Relaxed structures: Sn4Ge3C

Hydrostatic pressure was applied to Sn4Ge3C. The atoms and the lattice relaxed at each pressure.

Sn4Ge3C (P-43m), at 1.5 GPa, relaxed in PBE (VASP):
{"group": "P-43m", "cell": {"a": 5.883}, "sites": [["C", "1a", 0, 0, 0], ["Ge", "3c", 0, 0.5, 0.5], ["Sn", "4e", 0.2261, 0.2261, 0.7739]]}

Sn4Ge3C (P-43m), at 3 GPa, relaxed in PBE (VASP):
{"group": "P-43m", "cell": {"a": 5.839}, "sites": [["C", "1a", 0, 0, 0], ["Ge", "3c", 0, 0.5, 0.5], ["Sn", "4e", 0.2261, 0.2261, 0.7739]]}

Sn4Ge3C (P-43m), at 4.5 GPa, relaxed in PBE (VASP):
{"group": "P-43m", "cell": {"a": 5.799}, "sites": [["C", "1a", 0, 0, 0], ["Ge", "3c", 0, 0.5, 0.5], ["Sn", "4e", 0.2262, 0.2262, 0.7738]]}
